Relaxed structures: SiO2

Biaxial strain was applied to SiO2 in the (0001) plane. Positive strain is tensile. The atoms and the rest of the lattice relaxed, so that the only stress is the imposed one.

SiO2 (P3221), relaxed in PBEsol+D3(BJ)-ATM (our DFT code):
{"group": "P3_221", "cell": {"a": 4.883, "c": 5.389}, "sites": [["O", "6c", 0.1328, 0.7231, 0.5557], ["Si", "3a", 0, 0.4645, "1/3"]]}

SiO2 (P3221), +1% biaxial strain in the (0001) plane, relaxed in PBE (VASP):
{"group": "P3_221", "cell": {"a": 5.08, "c": 5.506}, "sites": [["O", "6c", 0.17, 0.7536, 0.5312], ["Si", "3a", 0, 0.4814, "1/3"]]}

SiO2 (P3221), +1% biaxial strain in the (0001) plane, relaxed in PBEsol+D3(BJ)-ATM (our DFT code):
{"group": "P3_221", "cell": {"a": 4.932, "c": 5.378}, "sites": [["O", "6c", 0.1395, 0.7282, 0.5525], ["Si", "3a", 0, 0.4672, "1/3"]]}

SiO2 (P3221), +1% biaxial strain in the (0001) plane, relaxed in r2SCAN+D3(BJ)-ATM (our DFT code):
{"group": "P3_221", "cell": {"a": 4.937, "c": 5.376}, "sites": [["O", "6c", 0.1443, 0.731, 0.5494], ["Si", "3a", 0, 0.4688, "1/3"]]}

SiO2 (P3221), +2% biaxial strain in the (0001) plane, relaxed in PBE (VASP):
{"group": "P3_221", "cell": {"a": 5.13, "c": 5.493}, "sites": [["O", "6c", 0.181, 0.7633, 0.5233], ["Si", "3a", 0, 0.4864, "1/3"]]}

SiO2 (P3221), +2% biaxial strain in the (0001) plane, relaxed in PBEsol+D3(BJ)-ATM (our DFT code):
{"group": "P3_221", "cell": {"a": 4.98, "c": 5.369}, "sites": [["O", "6c", 0.1466, 0.7338, 0.5485], ["Si", "3a", 0, 0.4703, "1/3"]]}

SiO2 (P3221), +2% biaxial strain in the (0001) plane, relaxed in r2SCAN+D3(BJ)-ATM (our DFT code):
{"group": "P3_221", "cell": {"a": 4.985, "c": 5.365}, "sites": [["O", "6c", 0.1515, 0.7367, 0.5454], ["Si", "3a", 0, 0.4718, "1/3"]]}

SiO2 (P3221), +3% biaxial strain in the (0001) plane, relaxed in PBE (VASP) (doubtful):
{"group": "P3_221", "cell": {"a": 5.18, "c": 5.482}, "sites": [["O", "6c", 0.1988, 0.7798, 0.5092], ["Si", "3a", 0, 0.4947, "1/3"]]}

SiO2 (P3221), +3% biaxial strain in the (0001) plane, relaxed in PBEsol+D3(BJ)-ATM (our DFT code):
{"group": "P3_221", "cell": {"a": 5.029, "c": 5.356}, "sites": [["O", "6c", 0.1537, 0.7394, 0.5444], ["Si", "3a", 0, 0.4734, "1/3"]]}

SiO2 (P3221), +3% biaxial strain in the (0001) plane, relaxed in r2SCAN+D3(BJ)-ATM (our DFT code):
{"group": "P3_221", "cell": {"a": 5.034, "c": 5.352}, "sites": [["O", "6c", 0.1588, 0.7426, 0.541], ["Si", "3a", 0, 0.4751, "1/3"]]}

SiO2 (P3221), +3% biaxial strain in the (0001) plane, other dimensions held, relaxed in PBE (VASP):
{"group": "P3_221", "cell": {"a": 5.18, "c": 5.518}, "sites": [["O", "6c", 0.2031, 0.7836, 0.5056], ["Si", "3a", 0, 0.4968, "1/3"]]}

SiO2 (P3221), +3% biaxial strain in the (0001) plane, other dimensions held, relaxed in PBEsol+D3(BJ)-ATM (our DFT code):
{"group": "P3_221", "cell": {"a": 5.029, "c": 5.39}, "sites": [["O", "6c", 0.156, 0.7414, 0.5423], ["Si", "3a", 0, 0.4746, "1/3"]]}

SiO2 (P3221), +3% biaxial strain in the (0001) plane, other dimensions held, relaxed in r2SCAN+D3(BJ)-ATM (our DFT code):
{"group": "P3_221", "cell": {"a": 5.034, "c": 5.39}, "sites": [["O", "6c", 0.1615, 0.7449, 0.5386], ["Si", "3a", 0, 0.4766, "1/3"]]}
